Ge2ScSbSe5 (R3m)

Ge2ScSbSe5 was modelled from Ge2BiSbTe5 (R3m; itself made from Ge2Bi2Te5 by substitution) by replacing Te by Se, then replacing Bi by Sc.

How was it computed?
We optimised the atoms and lattice with plane-wave rVV10 in our DFT code, keeping the symmetry. We then ran the hybrid HSE06 (our DFT code) on the result. For comparison we relaxed it with r2SCAN+rVV10 (our DFT code).

Computing times, on virtual CPUs of a shared AMD EPYC server
Method | k-points | One run
rVV10 (our DFT code) | 9×9×9 | 3.1 min on 1 CPU
r2SCAN+rVV10 (our DFT code) | 9×9×9 | 78 s on 2 CPUs
MVS (VASP) | 9×9×9 | not given
HSE06 (our DFT code) | 5×5×5 | 72 s on 6 CPUs
HSE12+SOC (our DFT code) | 5×5×5 | 5.2 min on 16 CPUs
One run is the wall time to compute the 9-atom cell from scratch, at fixed geometry with those k-points, plus any analysis of its bands, orbitals and charges, which differs between methods.

Spin-orbit coupling is left out of the properties listed below, though the crystal holds Sb. The geometry comes from the rVV10 functional, which tends to make lattice constants too large, by up to about 3%.

Where are the atoms?
data_Ge2ScSbSe5
_symmetry_space_group_name_H-M 'R3m'
_symmetry_Int_Tables_number 160
_cell_length_a 3.979
_cell_length_b 3.979
_cell_length_c 51.519
_cell_angle_alpha 90
_cell_angle_beta 90
_cell_angle_gamma 120
loop_
_atom_site_label
_atom_site_fract_x
_atom_site_fract_y
_atom_site_fract_z
Ge1 0 0 0.0861
Ge2 0 0 0.492
Sb1 0 0 0.9031
Se1 0 0 0.609
Se2 0 0 0.7994
Se3 0 0 0.2049
Se4 0 0 0.0016
Se5 0 0 0.3939
Sc1 0 0 0.3098

What does the calculation predict?
Band gap (eV): rVV10 gives 0.04, HSE06 gives 0.21, r2SCAN+rVV10 gives 0.10
Formation energy (eV/atom): rVV10 gives −0.612, r2SCAN+rVV10 gives −0.659
Volume per atom (Å³): rVV10 gives 26.16, r2SCAN+rVV10 gives 24.98
Bulk modulus (GPa): rVV10 gives 34, r2SCAN+rVV10 gives 32
Shear modulus (GPa): rVV10 gives 15, r2SCAN+rVV10 gives 17

What is known of its stability?
At 0 K, rVV10 finds no imaginary vibration at the zone centre.